Relaxed structures: Au5Al2

In Au5Al2, one Al atom in 8 was replaced by Zn or Sn. All runs used one cell of 28 atoms, in which the atoms and the lattice relaxed.

Au5Al2 (P-1), relaxed in PBEsol:
{"group": "P-1", "cell": {"a": 5.982, "b": 6.453, "c": 7.444, "alpha": 115.59, "beta": 112.35, "gamma": 90.24}, "sites": [["Al", "2i", 0.1073, 0.8564, 0.249], ["Al", "2i", 0.3924, 0.6087, 0.7532], ["Au", "2i", 0.0202, 0.7466, 0.5339], ["Au", "2i", 0.1296, 0.4262, 0.1745], ["Au", "2i", 0.25, 0.9681, 0.0007], ["Au", "2i", 0.3704, 0.248, 0.8225], ["Au", "2i", 0.4793, 0.215, 0.4662]]}

Au5Al2 (P-1), relaxed in HSE06:
{"group": "P-1", "cell": {"a": 6.051, "b": 6.45, "c": 7.524, "alpha": 115.27, "beta": 112.64, "gamma": 90.27}, "sites": [["Al", "2i", 0.1083, 0.8582, 0.2462], ["Al", "2i", 0.3905, 0.6131, 0.7557], ["Au", "2i", 0.025, 0.7515, 0.5337], ["Au", "2i", 0.128, 0.4291, 0.1753], ["Au", "2i", 0.2497, 0.9723, 0.0005], ["Au", "2i", 0.3734, 0.2496, 0.8216], ["Au", "2i", 0.4739, 0.2199, 0.4655]]}

Zn substituting for Al in Au5Al2 (P-1), 1 in 8, relaxed in PBEsol:
28
Lattice="6.5608 -3.3092 0.2229 4.1276 3.3043 5.5242 -2.4285 -6.6147 5.3041" pbc="T T T"
Au 5.966 -3.078 1.523
Al 3.991 -1.541 2.227
Au 1.885 0.112 2.676
Au 2.238 -3.449 2.858
Al 0.136 -1.776 3.31
Au -0.462 -4.328 3.369
Au 6.188 -1.113 3.597
Au 4.707 -3.542 4.21
Au 3.348 -7.684 4.755
Au 3.324 -1.064 4.802
Al 2.778 1.495 4.837
Al 2.723 -5.11 4.891
Au 0.681 -6.837 5.36
Au 7.189 -3.422 5.548
Au 1.035 -3.117 5.473
Au 7.612 0.087 5.73
Zn -1.01 -4.816 5.963
Al 5.481 -1.497 6.195
Au 4.929 -5.524 6.285
Au 4.947 1.074 6.259
Au 3.492 -3.069 6.866
Au 2.135 -5.578 7.447
Au 8.653 -2.219 7.645
Al 8.06 -4.788 7.717
Au 5.961 -3.119 8.236
Au 6.424 -6.762 8.369
Al 4.321 -5.148 8.851
Au 2.343 -3.553 9.497

Zn substituting for Al in Au5Al2 (P-1), 1 in 8, relaxed in HSE06:
28
Lattice="6.6326 -3.3351 0.2308 4.1742 3.3223 5.5617 -2.4426 -6.6526 5.3312" pbc="T T T"
Au 6.043 -3.129 1.522
Al 4.077 -1.583 2.244
Au 1.926 0.044 2.675
Au 2.255 -3.437 2.899
Al 0.096 -1.764 3.336
Au -0.459 -4.328 3.369
Au 6.299 -1.144 3.602
Au 4.747 -3.539 4.251
Au 3.426 -7.713 4.759
Al 2.756 -5.127 4.92
Au 3.357 -1.051 4.859
Al 2.841 1.508 4.851
Au 0.73 -6.92 5.387
Au 1.039 -3.112 5.502
Au 7.268 -3.404 5.568
Au 7.694 0.026 5.793
Zn -0.998 -4.855 6.013
Au 4.983 -5.557 6.341
Al 5.515 -1.518 6.25
Au 5.017 1.06 6.289
Au 3.517 -3.105 6.917
Au 2.16 -5.632 7.49
Al 8.168 -4.799 7.738
Au 8.715 -2.222 7.71
Au 6.009 -3.142 8.294
Au 6.524 -6.767 8.444
Al 4.36 -5.205 8.925
Au 2.401 -3.566 9.551

Sn substituting for Al in Au5Al2 (P-1), 1 in 8, relaxed in PBEsol:
28
Lattice="6.8408 -3.1423 -0.0311 4.1178 3.1883 5.4763 -2.8062 -6.405 5.561" pbc="T T T"
Au 6.128 -3.055 1.412
Al 4.107 -1.49 2.106
Au 1.921 0.087 2.6
Au 2.292 -3.196 2.88
Al -0.015 -1.687 3.229
Au 6.217 -0.971 3.455
Au 4.819 -3.424 4.149
Au 3.365 -1.029 4.763
Au 2.909 -7.552 4.895
Al 2.932 -4.98 5.033
Al 2.805 1.479 4.968
Au 7.5 -3.107 5.167
Au 0.978 -2.974 5.337
Au 0.23 -6.759 5.49
Au 7.659 -0.116 5.746
Sn 5.433 -7.596 5.992
Au 5.015 1.001 6.115
Al 5.499 -1.606 6.184
Au 5.574 -4.801 6.483
Au 3.335 -3.085 6.822
Au 1.747 -5.36 7.393
Al 8.015 -4.778 7.617
Au 8.471 -2.257 7.684
Au 5.711 -2.785 8.512
Au 6.11 -6.498 8.611
Al 4.004 -4.905 8.738
Au 3.541 -0.983 8.677
Au 1.948 -3.408 9.504

Sn substituting for Al in Au5Al2 (P-1), 1 in 8, relaxed in HSE06:
28
Lattice="6.9097 -3.1658 -0.0372 4.1483 3.1985 5.5275 -2.8269 -6.4261 5.6132" pbc="T T T"
Au 6.174 -3.135 1.445
Al 4.154 -1.531 2.114
Au 1.942 0.039 2.609
Au 2.304 -3.205 2.897
Al -0.047 -1.691 3.32
Au 6.283 -0.953 3.45
Au 4.861 -3.394 4.181
Au 3.375 -1.017 4.832
Au 2.923 -7.556 5.04
Al 2.983 -4.985 5.04
Al 2.84 1.518 4.973
Au 7.582 -3.066 5.183
Au 0.988 -3.028 5.382
Au 0.207 -6.787 5.541
Au 7.722 -0.137 5.798
Sn 5.48 -7.649 6.081
Au 5.037 0.981 6.164
Al 5.545 -1.629 6.252
Au 5.691 -4.802 6.51
Au 3.39 -3.147 6.863
Au 1.786 -5.419 7.459
Al 8.136 -4.843 7.631
Au 8.515 -2.307 7.808
Au 5.751 -2.816 8.61
Au 6.182 -6.469 8.687
Au 3.577 -0.986 8.715
Al 4.041 -4.904 8.812
Au 1.961 -3.388 9.58
